Relaxed structures: CsNa2Bi

Films of CsNa2Bi with (110) faces were cut to different thicknesses. Each has the bulk's composition, and bare surfaces. The in-plane lattice was held at the bulk's, and all atoms relaxed.

CsNa2Bi (Fm-3m), relaxed in r2SCAN (VASP):
{"group": "Fm-3m", "cell": {"a": 8.194}, "sites": [["Bi", "4a", 0, 0, 0], ["Cs", "4b", 0, 0, 0.5], ["Na", "8c", 0.25, 0.25, 0.25]]}

The (110) surface of CsNa2Bi (Fm-3m), 5.7 Å film, relaxed in r2SCAN (VASP):
8
Lattice="5.7938 0 0 0 8.1937 0 0 0 15.8724" pbc="T T F"
Cs 2.897 0 5.546
Na 0 2.503 6.947
Na 0 5.691 6.947
Bi 2.897 4.097 7.024
Bi 0 0 8.849
Na 2.897 1.594 8.926
Na 2.897 6.599 8.926
Cs 0 4.097 10.326

The (110) surface of CsNa2Bi (Fm-3m), 5.7 Å film, relaxed in PBEsol (GPAW):
8
Lattice="5.7465 0 0 0 8.1267 0 0 0 15.8724" pbc="T T F"
Cs 2.873 0 5.662
Na 0 2.465 6.887
Na 0 5.662 6.887
Bi 2.873 4.063 7.042
Bi 0 0 8.831
Na 2.873 1.598 8.986
Na 2.873 6.528 8.986
Cs 0 4.063 10.211

The (110) surface of CsNa2Bi (Fm-3m), 8.6 Å film, relaxed in r2SCAN (VASP):
12
Lattice="5.7938 0 0 0 8.1937 0 0 0 18.7449" pbc="T T F"
Cs 2.897 0 6.056
Na 0 2.499 6.473
Na 0 5.694 6.473
Bi 2.897 4.097 6.631
Bi 0 0 9.372
Na 2.897 1.963 9.372
Cs 0 4.097 9.372
Na 2.897 6.231 9.372
Bi 2.897 4.097 12.114
Na 0 2.499 12.272
Na 0 5.694 12.272
Cs 2.897 0 12.689

The (110) surface of CsNa2Bi (Fm-3m), 8.6 Å film, relaxed in PBEsol (GPAW):
12
Lattice="5.7465 0 0 0 8.1267 0 0 0 18.7449" pbc="T T F"
Cs 2.873 0 6.118
Na 0 2.466 6.427
Na 0 5.66 6.427
Bi 2.873 4.063 6.673
Bi 0 0 9.372
Na 2.873 1.955 9.372
Cs 0 4.063 9.372
Na 2.873 6.172 9.372
Bi 2.873 4.063 12.072
Na 0 2.466 12.317
Na 0 5.66 12.317
Cs 2.873 0 12.627

The (110) surface of CsNa2Bi (Fm-3m), 8.6 Å film, relaxed in LDA (SIESTA):
12
Lattice="5.6446 0 0 0 7.9827 0 0 0 18.7449" pbc="T T F"
Cs 2.822 0 6.285
Na 0 2.414 6.486
Na 0 5.569 6.486
Bi 2.822 3.991 6.699
Bi 0 0 9.372
Na 2.822 1.982 9.372
Cs 0 3.991 9.372
Na 2.822 6.001 9.372
Bi 2.822 3.991 12.046
Na 0 2.414 12.259
Na 0 5.569 12.259
Cs 2.822 0 12.46

The (110) surface of CsNa2Bi (Fm-3m), 11.5 Å film, relaxed in r2SCAN (VASP):
16
Lattice="5.7938 0 0 0 8.1937 0 0 0 21.6173" pbc="T T F"
Cs 2.897 0 4.74
Bi 2.897 4.097 6.072
Na 0 2.515 6.333
Na 0 5.678 6.333
Na 2.897 1.722 8.127
Na 2.897 6.472 8.127
Bi 0 0 8.366
Cs 0 4.097 9.953
Cs 2.897 0 11.665
Bi 2.897 4.097 13.251
Na 0 2.375 13.49
Na 0 5.818 13.49
Na 2.897 1.582 15.284
Na 2.897 6.612 15.284
Bi 0 0 15.545
Cs 0 4.097 16.877

The (110) surface of CsNa2Bi (Fm-3m), 11.5 Å film, relaxed in PBEsol (GPAW):
16
Lattice="5.7465 0 0 0 8.1267 0 0 0 21.6173" pbc="T T F"
Cs 2.873 0 4.919
Bi 2.873 4.063 6.132
Na 0 2.48 6.391
Na 0 5.647 6.391
Na 2.873 1.743 8.241
Na 2.873 6.384 8.241
Bi 0 0 8.473
Cs 0 4.063 9.943
Cs 2.873 0 11.675
Bi 2.873 4.063 13.144
Na 0 2.32 13.376
Na 0 5.806 13.376
Na 2.873 1.583 15.226
Na 2.873 6.543 15.226
Bi 0 0 15.485
Cs 0 4.063 16.698

The (110) surface of CsNa2Bi (Fm-3m), 11.5 Å film, relaxed in LDA (VASP):
16
Lattice="5.6425 0 0 0 7.9797 0 0 0 21.6173" pbc="T T F"
Cs 2.821 0 5.124
Bi 2.821 3.99 6.279
Na 0 2.431 6.497
Na 0 5.549 6.497
Na 2.821 1.714 8.361
Na 2.821 6.265 8.361
Bi 0 0 8.567
Cs 0 3.99 9.936
Cs 2.821 0 11.681
Bi 2.821 3.99 13.05
Na 0 2.276 13.257
Na 0 5.704 13.257
Na 2.821 1.559 15.12
Na 2.821 6.421 15.12
Bi 0 0 15.338
Cs 0 3.99 16.493
